Trigonal Ga5Al3Sb3As5 from first principles

Ga5Al3Sb3As5 was built from Ga5Al3P3As5 (P3m1; itself made from GaAs by substitution) by replacing P by Sb.

LDA: plane-wave DFT (VASP), gave the structure
PET-OMAD-S: machine-learned potential, relaxed for itself
r2SCAN: meta-GGA DFT (GPAW), at the LDA geometry

Computing times, on virtual CPUs of a shared server
Method | k-points | One run
LDA (VASP) | 7×7×1 | not given
r2SCAN (GPAW) | 7×7×1 | 14 min on 6 CPUs
PET-OMAD-S | n/a | under 1 s on 1 CPU
One run is the wall time to compute the 16-atom cell from scratch, at fixed geometry with those k-points, plus any analysis of its bands, orbitals and charges, which differs between methods.

Trigonal, P3m1 (No. 156), with a = 4.090 Å, c = 26.986 Å
Al 1b (1/3, 2/3, 0.2506), 1c (2/3, 1/3, 0.6245), 1b (1/3, 2/3, 0.9967)
Sb 1b (1/3, 2/3, 0.0952), 1b (1/3, 2/3, 0.5863), 1c (2/3, 1/3, 0.7225)
Ga 1c (2/3, 1/3, 0.1322), 1b (1/3, 2/3, 0.4888), 1c (2/3, 1/3, 0.3703), 1b (1/3, 2/3, 0.7596), 1c (2/3, 1/3, 0.8778)
As 1c (2/3, 1/3, 0.2224), 1b (1/3, 2/3, 0.3417), 1c (2/3, 1/3, 0.4612), 1b (1/3, 2/3, 0.8497), 1c (2/3, 1/3, 0.9687)

At 0 K, PET-OMAD-S finds no imaginary vibration in a supercell of 64 atoms.

Property | Method and value
Band gap (eV) | LDA gives 0.00, r2SCAN gives 0.11
Formation energy (eV/atom) | LDA gives −0.234, PET-OMAD-S gives −0.234
Volume per atom (Å³) | LDA gives 24.44, PET-OMAD-S gives 24.94
Bulk modulus (GPa) | PET-OMAD-S gives 58

It has no band gap in LDA.